Crystal record: SnGeSe4 (P2/m)

The starting structure is that of SnSe2 (P-3m1), with 1/2 of the Sn replaced by Ge in one ordered arrangement.

Method
The geometry is from PBE+D3(BJ) (GPAW, 550 eV cutoff) under symmetry constraints. Single-point runs followed with all-electron LDA (FLEUR). Values from optB88-vdW (VASP) follow a separate relaxation.

Computing times, on virtual CPUs of a shared server
Method | k-points | One run
PBE+D3(BJ) (GPAW) | 6×10×6 | 3.7 min on 2 CPUs
optB88-vdW (VASP) | 6×10×6 | not given
LDA (FLEUR) | 6×10×6 | not given
r2SCAN+D3(BJ) (VASP) | 6×10×6 | not given
One run is the wall time to compute the 6-atom cell from scratch, at fixed geometry with those k-points, plus any analysis of its bands, orbitals and charges, which differs between methods.

The density of states is a broadened average over interpolated bands, and can be 20% or more from the value at the Fermi level itself.

Structure
The crystal is monoclinic (P2/m). Its primitive cell in fractional coordinates:
a, b, c = 5.919, 3.722, 6.466 Å; α, β, γ = 90°, 89.96°, 90°
Ge 0 0.5 0.5
Se 0.7432 0 0.3452
Se 0.2669 0.5 0.1795
Se 0.7331 0.5 0.8205
Se 0.2568 0 0.6548
Sn 0 0 0

Properties
Property | PBE+D3(BJ) | optB88-vdW | LDA
Formation energy (eV/atom) | −0.253 | −0.225 | n/a
Volume per atom (Å³) | 23.74 | 25.03 | n/a
Density of states within 0.4 eV of E_F (states/eV per atom) | 0.23 | 0.29 | 0.27

It has no band gap in PBE+D3(BJ), and the states at the Fermi level are mainly Se p.